Relaxed structures: Y4SnPTe2

One point defect at a time was put into Y4SnPTe2: Y-on-Sn antisite; Te vacancy (site 1 of 2). The perfect cell has 32 atoms. Its lattice was held, and the atoms relaxed.

A neutral Y-on-Sn antisite in Y4SnPTe2 (P2/m), 32-atom cell, relaxed in r2SCAN:
32
Lattice="4.9629 0 7.0943 -7.4181 8.5328 0.0108 -7.4181 -8.5328 0.0108" pbc="T T T"
Sn -7.448 0 0.013
Sn -7.458 -4.378 0.073
P -11.041 -2.173 0.078
P -3.816 -2.153 0.067
P -11.041 2.173 0.078
P -3.816 2.152 0.067
Sn -7.458 4.378 0.073
Y -2.326 0 1.412
Y -6.034 -6.505 1.63
Y -2.597 -4.273 1.613
Y -6.158 -2.113 1.648
Y -9.955 0 1.595
Y -6.158 2.113 1.648
Y -2.597 4.273 1.613
Y -6.034 6.505 1.63
Te -4.707 0 3.43
Te -5.049 -4.212 3.511
Te -5.049 4.212 3.511
Te -1.203 -2.135 3.564
Te 2.516 0 3.634
Te -1.203 2.135 3.564
Te -8.721 -2.025 3.733
Te -8.721 2.025 3.733
Y -4.121 -6.202 5.469
Y -3.768 -2.176 5.513
Y -3.768 2.176 5.513
Y -4.121 6.201 5.469
Y 0.032 -4.34 5.601
Y -6.797 0 5.551
Y 0.064 0 5.581
Y 0.032 4.34 5.601
Y -9.504 0 6.091

A neutral Y-on-Sn antisite in Y4SnPTe2 (P2/m), 32-atom cell, relaxed in PBEsol:
32
Lattice="4.9045 0 6.9927 -7.3216 8.3961 0.0041 -7.3216 -8.3961 0.0041" pbc="T T T"
Sn -7.363 -4.303 0.072
P -10.925 -2.128 0.057
P -3.763 -2.112 0.069
P -10.924 2.128 0.057
P -3.763 2.111 0.069
Sn -7.363 4.302 0.073
Y -2.277 0 1.379
Y -5.957 -6.376 1.644
Y -2.579 -4.21 1.6
Y -6.077 -2.065 1.637
Y -9.846 0 1.565
Y -6.076 2.065 1.637
Y -2.579 4.209 1.6
Y -5.957 6.376 1.644
Te -4.583 0 3.338
Te -4.987 -4.137 3.454
Te -1.193 -2.102 3.512
Te -1.193 2.102 3.511
Te -4.987 4.137 3.454
Te 2.488 0 3.584
Te -8.603 -1.981 3.678
Te -8.603 1.981 3.678
Y -4.055 -6.104 5.372
Y -3.732 -2.145 5.408
Y -6.656 0 5.389
Y -3.731 2.145 5.408
Y -4.055 6.103 5.372
Y 0.046 -4.257 5.509
Y 0.077 0 5.486
Y 0.046 4.256 5.509
Y -9.36 0 6.032
Sn -2.456 0 6.987

A neutral Te vacancy (site 1 of 2) in Y4SnPTe2 (P2/m), 32-atom cell, relaxed in r2SCAN:
{"group": "C2/m", "cell": {"a": 14.836, "b": 17.066, "c": 8.658, "beta": 124.89}, "sites": [["P", "2a", 0, 0, 0], ["P", "2b", 0, 0.5, 0], ["P", "4g", 0, 0.2513, 0], ["Sn", "8j", 0.2486, 0.3758, 0.9966], ["Te", "2c", 0, 0, 0.5], ["Te", "4h", 0, 0.2519, 0.5], ["Te", "8j", 0.2496, 0.3752, 0.5002], ["Y", "4i", 0.2327, 0, 0.2259], ["Y", "4i", 0.2357, 0.5, 0.226], ["Y", "8j", 0.0045, 0.3742, 0.7818], ["Y", "8j", 0.0053, 0.1254, 0.7798], ["Y", "8j", 0.2382, 0.2502, 0.2285]]}

A neutral Te vacancy (site 1 of 2) in Y4SnPTe2 (P2/m), 32-atom cell, relaxed in PBEsol:
{"group": "C2/m", "cell": {"a": 14.643, "b": 16.792, "c": 8.541, "beta": 125.01}, "sites": [["P", "2a", 0, 0, 0], ["P", "2b", 0, 0.5, 0], ["P", "4g", 0, 0.2507, 0], ["Sn", "8j", 0.2483, 0.376, 0.9963], ["Te", "2c", 0, 0, 0.5], ["Te", "4h", 0, 0.2518, 0.5], ["Te", "8j", 0.2497, 0.3751, 0.5002], ["Y", "4i", 0.2308, 0, 0.2265], ["Y", "4i", 0.2357, 0.5, 0.2292], ["Y", "8j", 0.0032, 0.3731, 0.7824], ["Y", "8j", 0.004, 0.1251, 0.7779], ["Y", "8j", 0.2388, 0.2499, 0.2316]]}
